Relaxed structures: La2Ir4RhGe3

One point defect at a time was put into La2Ir4RhGe3: Ir-on-Ge antisite (4-fold site); La vacancy; La-on-Ir antisite (site 3 of 3). The perfect cell has 30 atoms. Its lattice was held, and the atoms relaxed.

La2Ir4RhGe3 (P-4m2), relaxed in r2SCAN:
{"group": "P-4m2", "cell": {"a": 4.249, "c": 10.352}, "sites": [["Ge", "1b", 0.5, 0.5, 0], ["Ge", "2g", 0, 0.5, 0.3717], ["Ir", "1c", 0.5, 0.5, 0.5], ["Ir", "1d", 0, 0, 0.5], ["Ir", "2g", 0, 0.5, 0.1336], ["La", "2g", 0, 0.5, 0.7504], ["Rh", "1a", 0, 0, 0]]}

La2Ir4RhGe3 (P-4m2), relaxed in PBEsol:
{"group": "P-4m2", "cell": {"a": 4.211, "c": 10.331}, "sites": [["Ge", "1b", 0.5, 0.5, 0], ["Ge", "2g", 0, 0.5, 0.371], ["Ir", "1c", 0.5, 0.5, 0.5], ["Ir", "1d", 0, 0, 0.5], ["Ir", "2g", 0, 0.5, 0.1343], ["La", "2g", 0, 0.5, 0.7504], ["Rh", "1a", 0, 0, 0]]}

La2Ir4RhGe3 (P-4m2), relaxed in r2SCAN+SOC:
{"group": "P-4m2", "cell": {"a": 4.242, "c": 10.377}, "sites": [["Ge", "1b", 0.5, 0.5, 0], ["Ge", "2g", 0, 0.5, 0.3715], ["Ir", "1c", 0.5, 0.5, 0.5], ["Ir", "1d", 0, 0, 0.5], ["Ir", "2g", 0, 0.5, 0.1339], ["La", "2g", 0, 0.5, 0.7503], ["Rh", "1a", 0, 0, 0]]}

A neutral Ir-on-Ge antisite (4-fold site) in La2Ir4RhGe3 (P-4m2), 30-atom cell, relaxed in r2SCAN:
{"group": "C222", "cell": {"a": 6.008, "b": 18.025, "c": 10.352}, "sites": [["Ge", "4g", 0, 0.1677, 0], ["Ge", "4k", 0.25, 0.25, 0.3691], ["Ge", "8l", 0.2477, 0.0848, 0.6238], ["Ir", "2b", 0, 0.5, 0], ["Ir", "2c", 0, 0.5, 0.5], ["Ir", "2d", 0, 0, 0.5], ["Ir", "4h", 0, 0.1684, 0.5], ["Ir", "4h", 0, 0.3319, 0.5], ["Ir", "4k", 0.25, 0.25, 0.1308], ["Ir", "8l", 0.2343, 0.0854, 0.857], ["La", "4k", 0.25, 0.25, 0.7559], ["La", "8l", 0.247, 0.4176, 0.245], ["Rh", "2a", 0, 0, 0], ["Rh", "4g", 0, 0.3437, 0]]}

A neutral Ir-on-Ge antisite (4-fold site) in La2Ir4RhGe3 (P-4m2), 30-atom cell, relaxed in PBEsol:
{"group": "C222", "cell": {"a": 5.955, "b": 17.865, "c": 10.331}, "sites": [["Ge", "4g", 0, 0.1668, 0], ["Ge", "4k", 0.25, 0.25, 0.3672], ["Ge", "8l", 0.2477, 0.085, 0.6242], ["Ir", "2b", 0, 0.5, 0], ["Ir", "2c", 0, 0.5, 0.5], ["Ir", "2d", 0, 0, 0.5], ["Ir", "4h", 0, 0.1688, 0.5], ["Ir", "4h", 0, 0.3315, 0.5], ["Ir", "4k", 0.25, 0.25, 0.1299], ["Ir", "8l", 0.2354, 0.0849, 0.8564], ["La", "4k", 0.25, 0.25, 0.7565], ["La", "8l", 0.2465, 0.4177, 0.2459], ["Rh", "2a", 0, 0, 0], ["Rh", "4g", 0, 0.3438, 0]]}

A neutral La vacancy in La2Ir4RhGe3 (P-4m2), 30-atom cell, relaxed in r2SCAN:
29
Lattice="4.2485 4.2485 0 -4.2485 8.497 0 0 0 10.3519" pbc="T T T"
Rh 0.01 0.034 0.051
Ge 2.056 2.118 0.055
Rh -0.01 4.215 0.051
Ge 2.192 6.379 0.055
Ir 2.124 4.249 1.362
Ir -2.11 8.475 1.382
Ir 2.11 8.519 1.382
La 0.018 6.365 2.596
La -0.018 10.629 2.596
Ge -2.082 4.216 3.84
Ge 2.124 4.249 3.817
Ge -2.166 8.529 3.84
Ir 2.102 2.138 5.168
Ir 0.02 4.231 5.169
Ir 4.229 4.266 5.169
Ir -2.124 6.373 5.159
Ir 2.146 6.359 5.168
Ir 0 8.497 5.154
Ge 0 2.124 6.498
Ge 0.019 6.358 6.475
Ge -0.019 10.636 6.475
La -2.121 4.255 7.745
La -2.128 8.491 7.745
La 2.124 4.249 7.789
Ir 0 2.124 8.955
Ir 0.025 6.347 8.978
Ir -0.025 10.647 8.978
Ge -2.124 6.373 10.347
Rh 0 8.497 10.342

A neutral La vacancy in La2Ir4RhGe3 (P-4m2), 30-atom cell, relaxed in PBEsol:
29
Lattice="4.2108 4.2108 0 -4.2108 8.4215 0 0 0 10.3314" pbc="T T T"
Rh 0.009 0.028 0.045
Rh -0.009 4.183 0.045
Ge 2.045 2.096 0.055
Ge 2.166 6.326 0.055
Ir 2.105 4.211 1.363
Ir -2.089 8.393 1.381
Ir 2.089 8.45 1.381
La 0.015 6.312 2.596
La -0.015 10.531 2.596
Ge -2.061 4.177 3.823
Ge 2.105 4.211 3.799
Ge -2.15 8.455 3.823
Ir -2.105 6.316 5.146
Ir 0 8.422 5.141
Ir 2.084 2.119 5.164
Ir 0.021 4.194 5.166
Ir 4.19 4.227 5.166
Ir 2.127 6.302 5.164
Ge 0 2.105 6.499
Ge 0.015 6.306 6.472
Ge -0.015 10.537 6.472
La -2.102 4.217 7.731
La -2.108 8.415 7.731
La 2.105 4.211 7.771
Ir 0 2.105 8.937
Ir 0.029 6.291 8.951
Ir -0.029 10.552 8.951
Ge -2.105 6.316 10.317
Rh 0 8.422 10.315

A neutral La-on-Ir antisite (site 3 of 3) in La2Ir4RhGe3 (P-4m2), 30-atom cell, relaxed in r2SCAN:
30
Lattice="4.2485 4.2485 0 -4.2485 8.497 0 0 0 10.3519" pbc="T T T"
Rh -0.183 4.552 0.085
Rh -4.065 8.193 0.085
Ge 1.559 6.393 0.166
Ge -1.559 10.601 0.166
Ir 2.124 4.249 1.269
Ir -2.009 8.533 1.478
Ir 2.009 8.461 1.478
La 0 2.124 2.574
La -0.118 6.354 2.712
La 0.118 10.64 2.712
Ge 2.124 4.249 3.712
Ge 2.131 8.422 3.869
Ge -2.131 8.572 3.869
Ir 2.087 2.183 5.13
Ir 0.029 4.2 5.115
Ir 4.219 4.297 5.115
Ir 2.161 6.314 5.13
Ir -2.124 6.373 5.128
Ir 0 8.497 5.148
Ge 0.037 6.328 6.359
Ge -0.037 10.666 6.359
Ge 0 2.124 6.515
La -2.145 4.291 7.694
La -2.103 8.454 7.694
La 2.124 4.249 7.779
Ir -0.091 6.455 8.699
Ir 0.091 10.539 8.699
La 0 2.124 9.565
Ge -2.124 6.373 10.331
Rh 0 8.497 10.29

A neutral La-on-Ir antisite (site 3 of 3) in La2Ir4RhGe3 (P-4m2), 30-atom cell, relaxed in PBEsol:
30
Lattice="4.2108 4.2108 0 -4.2108 8.4215 0 0 0 10.3314" pbc="T T T"
Rh -0.181 4.502 0.052
Rh -4.029 8.13 0.052
Ge 1.55 6.35 0.177
Ge -1.55 10.493 0.177
Ir 2.105 4.211 1.256
Ir -2.006 8.439 1.488
Ir 2.006 8.404 1.488
La 0 2.105 2.543
La -0.115 6.299 2.712
La 0.115 10.544 2.712
Ge 2.105 4.211 3.684
Ge 2.116 8.347 3.865
Ge -2.116 8.496 3.865
Ir 2.059 2.17 5.12
Ir 0.036 4.154 5.105
Ir 4.175 4.267 5.105
Ir -2.105 6.316 5.124
Ir 2.152 6.252 5.12
Ir 0 8.422 5.143
Ge 0.044 6.266 6.351
Ge -0.044 10.578 6.351
Ge 0 2.105 6.534
La -2.114 4.247 7.672
La -2.097 8.385 7.672
La 2.105 4.211 7.78
Ir -0.088 6.422 8.682
Ir 0.088 10.421 8.682
La 0 2.105 9.524
Ge -2.105 6.316 10.308
Rh 0 8.422 10.293

A neutral La-on-Ir antisite (site 3 of 3) in La2Ir4RhGe3 (P-4m2), 30-atom cell, relaxed in r2SCAN+SOC:
30
Lattice="4.2423 4.2423 0 -4.2423 8.4847 0 0 0 10.3773" pbc="T T T"
Rh -0.178 4.556 0.096
Rh -4.064 8.171 0.096
Ge 1.559 6.388 0.169
Ge -1.559 10.582 0.169
Ir 2.121 4.242 1.276
Ir 2.007 8.449 1.474
Ir -2.007 8.521 1.474
La 0 2.121 2.587
La -0.111 6.346 2.724
La 0.111 10.623 2.724
Ge 2.121 4.242 3.723
Ge 2.127 8.412 3.872
Ge -2.127 8.557 3.872
Ir 2.081 2.177 5.142
Ir 0.028 4.193 5.129
Ir 4.214 4.292 5.129
Ir 2.161 6.307 5.142
Ir -2.121 6.363 5.138
Ir 0 8.485 5.158
Ge 0.037 6.321 6.378
Ge -0.037 10.649 6.378
Ge 0 2.121 6.54
La -2.142 4.288 7.704
La -2.1 8.439 7.704
La 2.121 4.242 7.782
Ir -0.083 6.441 8.722
Ir 0.083 10.528 8.722
La 0 2.121 9.599
Rh 0 8.485 10.309
Ge -2.121 6.363 10.352
